Computed properties of YHfNi2 (P4/mmm)

YHfNi2 was derived from YHfIr2 (P4/mmm) by replacing Ir by Ni.

r2SCAN: meta-GGA DFT (VASP), gave the structure
PBEsol: plane-wave DFT (GPAW), relaxed for itself
RPA@r2SCAN: random-phase approximation (VASP), at the r2SCAN geometry

Computing times, on virtual CPUs of a shared Intel Xeon server
Method | k-points | One run
r2SCAN (VASP) | 12×12×5 | not given
r2SCAN (GPAW) | 12×12×5 | 2 min on 4 CPUs
PBEsol (GPAW) | 12×12×5 | 83 s on 2 CPUs
revTPSS (VASP) | 12×12×5 | not given
RPA@r2SCAN (VASP) | n/a | not given
PBEsol+DMFT (w2dynamics) | 16×16×8 | not given
One run is the wall time to compute the 4-atom cell from scratch, at fixed geometry with those k-points, plus any analysis of its bands, orbitals and charges, which differs between methods. The RPA's time for a cell covers about twenty starts of its program, on the primitive cell and several k-meshes, which count as one run. DMFT's k-points and times are for primitive cells, which can have fewer atoms, and one run covers its bands and all the iterations of its loop.

The properties listed below are for a state with no moment on Ni. The RPA's numerical error is about 5 meV per atom in a crystal with a clear gap and 15 in one without, or at times three times that, so it doesn't resolve smaller differences. Its formation energies count from magnetic elements whose own energies can be 0.1 to 0.2 eV per atom off. The density of states is a broadened average over interpolated bands, and can be 20% or more from the value at the Fermi level itself.

data_YHfNi2
_symmetry_space_group_name_H-M 'P4/mmm'
_symmetry_Int_Tables_number 123
_cell_length_a 3.218
_cell_length_b 3.218
_cell_length_c 6.733
_cell_angle_alpha 90
_cell_angle_beta 90
_cell_angle_gamma 90
loop_
_atom_site_label
_atom_site_fract_x
_atom_site_fract_y
_atom_site_fract_z
Y1 0 0 0
Hf1 0 0 0.5
Ni1 0.5 0.5 0.2955

Method | Formation energy (eV/atom) | Volume per atom (Å³) | Density of states at E_F (states/eV per atom)
r2SCAN | −0.413 | 17.43 | 0.76
PBEsol | −0.421 | 17.08 | 0.85
RPA@r2SCAN | −0.384 | n/a | n/a

It has no band gap in r2SCAN. Dynamical mean-field theory (PBEsol+DMFT in w2dynamics; U = 8.5 eV and J = 0.93 eV on Ni d) describes the paramagnet at 600 K. Such results depend on U and J. The paramagnet is a Fermi liquid. It has a mass enhancement of 1.1 and no large unscreened d moment.

At 0 K, SOGGA in the program VASP finds no imaginary vibration at the zone centre, though the machine-learned potential MACE-MPA-0 finds it unstable, with imaginary vibration in a supercell of 16 atoms (down to 32i cm⁻¹).